Relaxed structures: LaCuO2

In LaCuO2, one Cu atom in 8 was replaced by Na, Nb or Rh. All runs used one cell of 32 atoms, in which the atoms and the lattice relaxed.

Na substituting for Cu in LaCuO2 (R-3m), 1 in 8, relaxed in r2SCAN (VASP):
32
Lattice="7.649 -0.0002 -0.0017 -3.8243 -6.6043 -0.0296 0.0024 4.3499 -11.4499" pbc="T T T"
La 5.737 1.034 -11.168
O 1.908 3.232 -10.482
O 0.091 -0.097 -10.363
O 3.735 -0.103 -10.369
O 5.743 3.355 -10.406
Cu -1.918 -3.296 -8.708
Cu 1.923 -3.185 -8.636
Cu 0.082 -0.183 -8.559
Cu 3.742 -0.193 -8.566
O -1.915 -3.275 -6.903
O 1.918 -3.253 -6.836
O 0.003 -0.177 -6.754
O 3.823 -0.182 -6.761
La 0.014 2.118 -5.922
La 3.814 2.117 -5.941
La -1.912 -1.191 -5.673
La 1.914 -1.159 -5.589
O 1.919 1.109 -4.889
O 5.734 1.084 -4.77
O -0.035 -2.393 -4.637
O 3.864 -2.388 -4.63
Cu 1.908 -5.478 -2.991
Na -1.885 -4.648 -2.933
Cu -0.038 -2.306 -2.836
Cu 3.867 -2.307 -2.828
O 1.905 -5.477 -1.184
O -0.076 -2.263 -1.033
O 3.897 -2.259 -1.025
O -1.91 -5.395 -0.906
La 0.012 0.022 -0.081
La 3.808 0.021 -0.064
La 1.91 -3.316 -0.041

Na substituting for Cu in LaCuO2 (R-3m), 1 in 8, relaxed in PBEsol (GPAW):
32
Lattice="7.6041 -0.0004 -0.0014 -3.8016 -6.5686 -0.0221 0.0019 4.3394 -11.4065" pbc="T T T"
La 5.702 1.031 -11.101
O 1.891 3.213 -10.458
O 5.712 3.348 -10.369
O 0.1 -0.089 -10.325
O 3.7 -0.098 -10.337
Cu -1.917 -3.268 -8.674
Cu 1.918 -3.129 -8.591
Cu 0.106 -0.184 -8.519
Cu 3.696 -0.201 -8.531
O -1.908 -3.242 -6.867
O 1.91 -3.215 -6.789
O 0.009 -0.163 -6.712
O 3.795 -0.171 -6.724
La 0.015 2.121 -5.898
La 3.789 2.121 -5.932
La -1.901 -1.17 -5.651
La 1.904 -1.138 -5.555
O 1.91 1.123 -4.881
O 5.694 1.095 -4.771
O -0.036 -2.367 -4.626
O 3.842 -2.359 -4.615
Cu 5.691 1.118 -2.96
Na -1.848 -4.619 -2.904
Cu -0.042 -2.283 -2.822
Cu 3.852 -2.285 -2.809
O 1.888 -5.466 -1.173
O -0.091 -2.264 -1.017
O 3.886 -2.257 -1.004
O -1.898 -5.372 -0.875
La 1.897 -3.307 -0.059
La 0.01 0.013 -0.083
La 3.786 0.012 -0.054

Nb substituting for Cu in LaCuO2 (R-3m), 1 in 8, spin-polarized, relaxed in r2SCAN (VASP):
{"group": "R-3m", "cell": {"a": 7.719, "c": 34.053}, "sites": [["Cu", "3a", 0, 0, 0], ["Cu", "9d", 0, 0.5, 0.5], ["Cu", "9e", 0, 0.5, 0], ["La", "6c", 0, 0, 0.2482], ["La", "18h", 0.0055, 0.5028, 0.7484], ["Nb", "3b", 0, 0, 0.5], ["O", "6c", 0, 0, 0.0526], ["O", "6c", 0, 0, 0.4441], ["O", "18h", 0.0032, 0.5016, 0.9469], ["O", "18h", 0.005, 0.5025, 0.5538]]}

Nb substituting for Cu in LaCuO2 (R-3m), 1 in 8, spin-polarized, relaxed in PBEsol (GPAW):
{"group": "R-3m", "cell": {"a": 7.674, "c": 33.855}, "sites": [["Cu", "3b", 0, 0, 0.5], ["Cu", "9d", 0, 0.5, 0.5], ["Cu", "9e", 0, 0.5, 0], ["La", "6c", 0, 0, 0.2518], ["La", "18h", 0.0055, 0.5028, 0.2486], ["Nb", "3a", 0, 0, 0], ["O", "6c", 0, 0, 0.0556], ["O", "6c", 0, 0, 0.447], ["O", "18h", 0.0026, 0.5013, 0.4466], ["O", "18h", 0.0046, 0.5023, 0.0541]]}

Rh substituting for Cu in LaCuO2 (R-3m), 1 in 8, spin-polarized, relaxed in r2SCAN (VASP):
{"group": "R-3m", "cell": {"a": 7.715, "c": 33.886}, "sites": [["Cu", "3b", 0, 0, 0.5], ["Cu", "9d", 0, 0.5, 0.5], ["Cu", "9e", 0, 0.5, 0], ["La", "6c", 0, 0, 0.2508], ["La", "18h", 0.0031, 0.5015, 0.2495], ["O", "6c", 0, 0, 0.0558], ["O", "6c", 0, 0, 0.447], ["O", "18h", 0.0018, 0.5009, 0.4467], ["O", "18h", 0.0025, 0.5012, 0.0535], ["Rh", "3a", 0, 0, 0]]}

Rh substituting for Cu in LaCuO2 (R-3m), 1 in 8, spin-polarized, relaxed in PBEsol (GPAW):
{"group": "R-3m", "cell": {"a": 7.675, "c": 33.662}, "sites": [["Cu", "3b", 0, 0, 0.5], ["Cu", "9d", 0, 0.5, 0.5], ["Cu", "9e", 0, 0.5, 0], ["La", "6c", 0, 0, 0.2507], ["La", "18h", 0.0033, 0.5017, 0.2497], ["O", "6c", 0, 0, 0.0556], ["O", "6c", 0, 0, 0.4466], ["O", "18h", 0.0009, 0.5004, 0.4463], ["O", "18h", 0.0019, 0.501, 0.0539], ["Rh", "3a", 0, 0, 0]]}
